CaZnSi (P4/nmm)

CaZnSi was derived from CaMgSi (P4/nmm) by replacing Mg by Zn.

How was it computed?
r2SCAN: meta-GGA DFT (our DFT code), gave the structure
PBEsol: plane-wave DFT (our DFT code), relaxed for itself

Computing times, on virtual CPUs of a shared AMD EPYC server
Method | k-points | One run
r2SCAN (our DFT code) | 8×8×5 | 28 s on 1 CPU
PBEsol (our DFT code) | 8×8×5 | 15 s on 1 CPU
r2SCAN+D3(BJ) (VASP) | 8×8×5 | not given
HSE06 (our DFT code) | 7×7×4 | 61 s on 2 CPUs
One run is the wall time to compute the 6-atom cell from scratch, at fixed geometry with those k-points, plus any analysis of its bands, orbitals and charges, which differs between methods.

The plasma energy is the unscreened one, from the bands' slopes on the Fermi surface, which was sampled on a fine grid of its own, and not on the k-mesh. It is not the plasmon's energy, which is shifted by transitions between bands. Among metals that have been measured, Drude fits to optical data mostly come within 10% of such values for simple and noble metals. They are up to about 40% lower for transition metals and their compounds, and lower still for strongly correlated ones. The mean over directions is a root mean square, and can be far from the value in any one direction: here the values in the basal plane and along c differ by a factor of up to 4.9. The resistivity is only the part that phonons cause in a perfect, ordered crystal, by the Boltzmann equation with harmonic phonons and no thermal expansion. In tests, half of 74 compounds measured 1.1 to 2 times r2SCAN's value, or 1.2 to 2.1 times PBEsol's, in part from their defects. A quarter measured more, carbides often several times as much, and a few about a third less than was computed. The mean over directions is the inverse of the mean conductivity, and is near a polycrystal's value.

Where are the atoms?
The crystal is tetragonal (P4/nmm). Its primitive cell in extended XYZ format, in Å:
6
Lattice="4.2029 0 0 0 4.2029 0 0 0 6.9212" pbc="T T T"
Zn 0 0 0
Zn 2.101 2.101 0
Si 2.101 0 5.418
Si 0 2.101 1.503
Ca 2.101 0 2.248
Ca 0 2.101 4.673

What is known of its stability?
At 0 K, r2SCAN finds no imaginary vibration in a supercell of 108 atoms.

What does the calculation predict?
Formation energy (eV/atom): r2SCAN gives −0.459, PBEsol gives −0.439
Volume per atom (Å³): r2SCAN gives 20.38, PBEsol gives 19.82
Resistivity from phonons at 300 K (mean over directions), in μΩ cm: r2SCAN gives 43.0, PBEsol gives 48.2
Drude plasma energy (mean over directions), in eV: r2SCAN gives 2.22, PBEsol gives 2.58

It has no band gap in r2SCAN, and the states at the Fermi level are mainly Si p and Ca d. It has none in HSE06 either.